Relaxed structures: Ba2MgWO6

The Mg and W atoms of Ba2MgWO6 were arranged in different patterns on the sites that they share. All patterns used one cell of 20 atoms with 4 of these sites, and the atoms and the lattice relaxed.

Ba2MgWO6 (I4/mmm), relaxed in r2SCAN (VASP):
{"group": "I4/mmm", "cell": {"a": 5.738, "c": 8.114}, "sites": [["Ba", "4d", 0, 0.5, 0.25], ["Mg", "2a", 0, 0, 0], ["O", "4e", 0, 0, 0.2612], ["O", "8h", 0.2388, 0.2388, 0.5], ["W", "2b", 0, 0, 0.5]]}

Ba2MgWO6 (started in I4/mmm), relaxed in PBEsol (GPAW):
{"group": "Fm-3m", "cell": {"a": 8.088}, "sites": [["Ba", "8c", 0.25, 0.25, 0.25], ["Mg", "4a", 0, 0, 0], ["O", "24e", 0, 0, 0.2612], ["W", "4b", 0, 0, 0.5]]}

Ba2MgWO6 (I4/mmm), relaxed in TM (VASP):
{"group": "I4/mmm", "cell": {"a": 5.73, "c": 8.102}, "sites": [["Ba", "4d", 0, 0.5, 0.25], ["Mg", "2a", 0, 0, 0], ["O", "4e", 0, 0, 0.2599], ["O", "8h", 0.2401, 0.2401, 0.5], ["W", "2b", 0, 0, 0.5]]}

Ba2MgWO6 (P4/mmm), P4/mmm order with 67% unlike pairs, relaxed in r2SCAN (VASP):
{"group": "P4/mmm", "cell": {"a": 5.801, "c": 4.034}, "sites": [["Ba", "2e", 0, 0.5, 0.5], ["Mg", "1a", 0, 0, 0], ["O", "1b", 0, 0, 0.5], ["O", "1d", 0.5, 0.5, 0.5], ["O", "4j", 0.2688, 0.2688, 0], ["W", "1c", 0.5, 0.5, 0]]}

Ba2MgWO6 (P4/mmm), P4/mmm order with 67% unlike pairs, relaxed in PBEsol (GPAW):
{"group": "P4/mmm", "cell": {"a": 5.78, "c": 4.019}, "sites": [["Ba", "2e", 0, 0.5, 0.5], ["Mg", "1a", 0, 0, 0], ["O", "1b", 0, 0, 0.5], ["O", "1d", 0.5, 0.5, 0.5], ["O", "4j", 0.2684, 0.2684, 0], ["W", "1c", 0.5, 0.5, 0]]}

Ba2MgWO6 (P4/mmm), P4/mmm order with 67% unlike pairs, relaxed in TM (VASP):
{"group": "P4/mmm", "cell": {"a": 5.773, "c": 4.049}, "sites": [["Ba", "2e", 0, 0.5, 0.5], ["Mg", "1a", 0, 0, 0], ["O", "1b", 0, 0, 0.5], ["O", "1d", 0.5, 0.5, 0.5], ["O", "4j", 0.2666, 0.2666, 0], ["W", "1c", 0.5, 0.5, 0]]}

Ba2MgWO6 (P4/mmm), P4/mmm order with 33% unlike pairs, relaxed in r2SCAN (VASP):
{"group": "P4/mmm", "cell": {"a": 3.994, "c": 8.563}, "sites": [["Ba", "2g", 0, 0, 0.2126], ["Mg", "1c", 0.5, 0.5, 0], ["O", "2e", 0, 0.5, 0.5], ["O", "2f", 0, 0.5, 0], ["O", "2h", 0.5, 0.5, 0.2817], ["W", "1d", 0.5, 0.5, 0.5]]}

Ba2MgWO6 (P4/mmm), P4/mmm order with 33% unlike pairs, relaxed in PBEsol (GPAW):
{"group": "P4/mmm", "cell": {"a": 3.983, "c": 8.496}, "sites": [["Ba", "2h", 0.5, 0.5, 0.2155], ["Mg", "1a", 0, 0, 0], ["O", "2e", 0, 0.5, 0.5], ["O", "2f", 0, 0.5, 0], ["O", "2g", 0, 0, 0.28], ["W", "1b", 0, 0, 0.5]]}

Ba2MgWO6 (P4/mmm), P4/mmm order with 33% unlike pairs, relaxed in TM (VASP):
{"group": "P4/mmm", "cell": {"a": 4.01, "c": 8.409}, "sites": [["Ba", "2g", 0, 0, 0.2182], ["Mg", "1c", 0.5, 0.5, 0], ["O", "2e", 0, 0.5, 0.5], ["O", "2f", 0, 0.5, 0], ["O", "2h", 0.5, 0.5, 0.2765], ["W", "1d", 0.5, 0.5, 0.5]]}
